Relaxed structures: ZrC

In ZrC, one Zr atom in 16 was replaced by Ta, W or Bi. All runs used one cell of 32 atoms, in which the atoms and the lattice relaxed.

Ta substituting for Zr in ZrC (Fm-3m), 1 in 16, relaxed in r2SCAN (VASP):
{"group": "Im-3m", "cell": {"a": 9.391}, "sites": [["C", "8c", 0.25, 0.25, 0.25], ["C", "12d", 0, 0.25, 0.5], ["C", "12e", 0, 0, 0.2436], ["Ta", "2a", 0, 0, 0], ["Zr", "6b", 0, 0, 0.5], ["Zr", "24h", 0, 0.2495, 0.2495]]}

Ta substituting for Zr in ZrC (Fm-3m), 1 in 16, relaxed in PBEsol (VASP):
{"group": "Im-3m", "cell": {"a": 9.31}, "sites": [["C", "8c", 0.25, 0.25, 0.25], ["C", "12d", 0, 0.25, 0.5], ["C", "12e", 0, 0, 0.244], ["Ta", "2a", 0, 0, 0], ["Zr", "6b", 0, 0, 0.5], ["Zr", "24h", 0, 0.2495, 0.2495]]}

W substituting for Zr in ZrC (Fm-3m), 1 in 16, relaxed in r2SCAN (VASP):
{"group": "Im-3m", "cell": {"a": 9.371}, "sites": [["C", "8c", 0.25, 0.25, 0.25], ["C", "12d", 0, 0.25, 0.5], ["C", "12e", 0, 0, 0.2405], ["W", "2a", 0, 0, 0], ["Zr", "6b", 0, 0, 0.5], ["Zr", "24h", 0, 0.2494, 0.2494]]}

W substituting for Zr in ZrC (Fm-3m), 1 in 16, relaxed in PBEsol (VASP):
{"group": "Im-3m", "cell": {"a": 9.291}, "sites": [["C", "8c", 0.25, 0.25, 0.25], ["C", "12d", 0, 0.25, 0.5], ["C", "12e", 0, 0, 0.241], ["W", "2a", 0, 0, 0], ["Zr", "6b", 0, 0, 0.5], ["Zr", "24h", 0, 0.2494, 0.2494]]}

Bi substituting for Zr in ZrC (Fm-3m), 1 in 16, relaxed in r2SCAN (VASP):
{"group": "Im-3m", "cell": {"a": 9.482}, "sites": [["Bi", "2a", 0, 0, 0], ["C", "8c", 0.25, 0.25, 0.25], ["C", "12d", 0, 0.25, 0.5], ["C", "12e", 0, 0, 0.2605], ["Zr", "6b", 0, 0, 0.5], ["Zr", "24h", 0, 0.2512, 0.2512]]}

Bi substituting for Zr in ZrC (Fm-3m), 1 in 16, relaxed in PBEsol (VASP):
{"group": "Im-3m", "cell": {"a": 9.399}, "sites": [["Bi", "2a", 0, 0, 0], ["C", "8c", 0.25, 0.25, 0.25], ["C", "12d", 0, 0.25, 0.5], ["C", "12e", 0, 0, 0.2604], ["Zr", "6b", 0, 0, 0.5], ["Zr", "24h", 0, 0.2513, 0.2513]]}
